Relaxed structures: Fe3Ge

In Fe3Ge, one Ge atom in 6 was replaced by Ru or Pd. All runs used one cell of 24 atoms, in which the atoms and the lattice relaxed.

Ru substituting for Ge in Fe3Ge (P63/mmc), 1 in 6, spin-polarized, relaxed in r2SCAN (VASP):
{"group": "R32", "cell": {"a": 8.921, "c": 12.902}, "sites": [["Fe", "9d", 0, 0.5095, 0], ["Fe", "9e", 0, 0.8269, 0.5], ["Fe", "18f", 0.0003, 0.8279, 0.8286], ["Fe", "18f", 0.0007, 0.5026, 0.332], ["Ge", "6c", 0, 0, 0.3363], ["Ge", "9e", 0, 0.3342, 0.5], ["Ru", "3a", 0, 0, 0]]}

Ru substituting for Ge in Fe3Ge (P63/mmc), 1 in 6, spin-polarized, relaxed in PBEsol (GPAW) (doubtful):
{"group": "R32", "cell": {"a": 8.773, "c": 12.397}, "sites": [["Fe", "9d", 0, 0.8292, 0], ["Fe", "9e", 0, 0.5038, 0.5], ["Fe", "18f", 0.0003, 0.505, 0.833], ["Fe", "18f", 0.0009, 0.8295, 0.6653], ["Ge", "6c", 0, 0, 0.1684], ["Ge", "9d", 0, 0.3362, 0], ["Ru", "3b", 0, 0, 0.5]]}

Pd substituting for Ge in Fe3Ge (P63/mmc), 1 in 6, spin-polarized, relaxed in r2SCAN (VASP):
{"group": "R32", "cell": {"a": 8.999, "c": 12.707}, "sites": [["Fe", "9d", 0, 0.5121, 0], ["Fe", "9e", 0, 0.8301, 0.5], ["Fe", "18f", 0.0004, 0.8239, 0.167], ["Fe", "18f", 0.0038, 0.504, 0.3329], ["Ge", "6c", 0, 0, 0.3323], ["Ge", "9e", 0, 0.3341, 0.5], ["Pd", "3a", 0, 0, 0]]}

Pd substituting for Ge in Fe3Ge (P63/mmc), 1 in 6, spin-polarized, relaxed in PBEsol (GPAW):
{"group": "R32", "cell": {"a": 8.845, "c": 12.441}, "sites": [["Fe", "9d", 0, 0.5039, 0], ["Fe", "9e", 0, 0.8295, 0.5], ["Fe", "18f", 0.0016, 0.8274, 0.1675], ["Fe", "18f", 0.0031, 0.5073, 0.3327], ["Ge", "6c", 0, 0, 0.3329], ["Ge", "9e", 0, 0.336, 0.5], ["Pd", "3a", 0, 0, 0]]}
